Relaxed structures: SbAgSn2Al2

In SbAgSn2Al2, every Sb atom was replaced by Ni or Pd. Each began in the structure of SbAgSn2Al2, and the atoms and the lattice relaxed within its symmetry.

NiAgSn2Al2 (P-6m2), held on the lattice of SbAgSn2Al2, relaxed in PBE (VASP):
{"group": "P-6m2", "cell": {"a": 4.981, "c": 6.438}, "sites": [["Ag", "1b", 0, 0, 0.5], ["Al", "1a", 0, 0, 0], ["Al", "1d", "1/3", "2/3", 0.5], ["Ni", "1c", "1/3", "2/3", 0], ["Sn", "2i", "2/3", "1/3", 0.2417]]}
